Relaxed structures: AuCu

In AuCu, one Au atom in 16 was replaced by Hg or Pb. All runs used one cell of 32 atoms, in which the atoms and the lattice relaxed.

Hg substituting for Au in AuCu (P4/mmm), 1 in 16, relaxed in r2SCAN (VASP):
{"group": "I4/mmm", "cell": {"a": 8.24, "c": 13.812}, "sites": [["Au", "2a", 0, 0, 0], ["Au", "4c", 0, 0.5, 0], ["Au", "4d", 0, 0.5, 0.25], ["Au", "4e", 0, 0, 0.2513], ["Au", "8f", 0.25, 0.25, 0.25], ["Au", "8h", 0.2486, 0.2486, 0], ["Cu", "16n", 0, 0.2494, 0.1255], ["Cu", "16n", 0, 0.2541, 0.3739], ["Hg", "2b", 0, 0, 0.5]]}

Hg substituting for Au in AuCu (P4/mmm), 1 in 16, relaxed in PBEsol (VASP):
{"group": "I4/mmm", "cell": {"a": 8.116, "c": 13.892}, "sites": [["Au", "2a", 0, 0, 0], ["Au", "4c", 0, 0.5, 0], ["Au", "4d", 0, 0.5, 0.25], ["Au", "4e", 0, 0, 0.2513], ["Au", "8f", 0.25, 0.25, 0.25], ["Au", "8h", 0.2485, 0.2485, 0], ["Cu", "16n", 0, 0.2494, 0.1254], ["Cu", "16n", 0, 0.2538, 0.3741], ["Hg", "2b", 0, 0, 0.5]]}

Hg substituting for Au in AuCu (P4/mmm), 1 in 16, relaxed in GAM (VASP) (doubtful: it relaxed to a cell whose proportions differ from the given one's by over 8%):
{"group": "I4/mmm", "cell": {"a": 8.788, "c": 13.125}, "sites": [["Au", "2a", 0, 0, 0], ["Au", "4c", 0, 0.5, 0], ["Au", "4d", 0, 0.5, 0.25], ["Au", "4e", 0, 0, 0.2496], ["Au", "8f", 0.25, 0.25, 0.25], ["Au", "8h", 0.249, 0.249, 0], ["Cu", "16n", 0, 0.2502, 0.1252], ["Cu", "16n", 0, 0.2529, 0.3738], ["Hg", "2b", 0, 0, 0.5]]}

Hg substituting for Au in AuCu (P4/mmm), 1 in 16, relaxed in WC (SIESTA) (doubtful: it relaxed to a cell whose proportions differ from the given one's by over 8%):
{"group": "I4/mmm", "cell": {"a": 8.53, "c": 12.616}, "sites": [["Au", "2a", 0, 0, 0], ["Au", "4c", 0, 0.5, 0], ["Au", "4d", 0, 0.5, 0.25], ["Au", "4e", 0, 0, 0.2498], ["Au", "8f", 0.25, 0.25, 0.25], ["Au", "8h", 0.2493, 0.2493, 0], ["Cu", "16n", 0, 0.2499, 0.1251], ["Cu", "16n", 0, 0.2515, 0.3743], ["Hg", "2b", 0, 0, 0.5]]}

Pb substituting for Au in AuCu (P4/mmm), 1 in 16, relaxed in r2SCAN (VASP):
{"group": "I4/mmm", "cell": {"a": 8.345, "c": 13.6}, "sites": [["Au", "2a", 0, 0, 0], ["Au", "4c", 0, 0.5, 0], ["Au", "4d", 0, 0.5, 0.25], ["Au", "4e", 0, 0, 0.2514], ["Au", "8f", 0.25, 0.25, 0.25], ["Au", "8h", 0.2461, 0.2461, 0], ["Cu", "16n", 0, 0.2492, 0.1259], ["Cu", "16n", 0, 0.2581, 0.3724], ["Pb", "2b", 0, 0, 0.5]]}

Pb substituting for Au in AuCu (P4/mmm), 1 in 16, relaxed in PBEsol (VASP):
{"group": "I4/mmm", "cell": {"a": 8.26, "c": 13.548}, "sites": [["Au", "2a", 0, 0, 0], ["Au", "4c", 0, 0.5, 0], ["Au", "4d", 0, 0.5, 0.25], ["Au", "4e", 0, 0, 0.2515], ["Au", "8f", 0.25, 0.25, 0.25], ["Au", "8h", 0.246, 0.246, 0], ["Cu", "16n", 0, 0.2491, 0.126], ["Cu", "16n", 0, 0.2577, 0.3727], ["Pb", "2b", 0, 0, 0.5]]}

Pb substituting for Au in AuCu (P4/mmm), 1 in 16, relaxed in GAM (VASP) (doubtful: this method may have relaxed the cell to another structure than the given one):
{"group": "I4/mmm", "cell": {"a": 8.732, "c": 13.401}, "sites": [["Au", "2a", 0, 0, 0], ["Au", "4c", 0, 0.5, 0], ["Au", "4d", 0, 0.5, 0.25], ["Au", "4e", 0, 0, 0.2502], ["Au", "8f", 0.25, 0.25, 0.25], ["Au", "8h", 0.2471, 0.2471, 0], ["Cu", "16n", 0, 0.2499, 0.1258], ["Cu", "16n", 0, 0.2563, 0.3723], ["Pb", "2b", 0, 0, 0.5]]}

Pb substituting for Au in AuCu (P4/mmm), 1 in 16, relaxed in WC (SIESTA) (doubtful: it relaxed to a cell whose proportions differ from the given one's by over 8%):
{"group": "I4/mmm", "cell": {"a": 8.546, "c": 12.72}, "sites": [["Au", "2a", 0, 0, 0], ["Au", "4c", 0, 0.5, 0], ["Au", "4d", 0, 0.5, 0.25], ["Au", "4e", 0, 0, 0.2485], ["Au", "8f", 0.25, 0.25, 0.25], ["Au", "8h", 0.2469, 0.2469, 0], ["Cu", "16n", 0, 0.2504, 0.1255], ["Cu", "16n", 0, 0.2562, 0.372], ["Pb", "2b", 0, 0, 0.5]]}
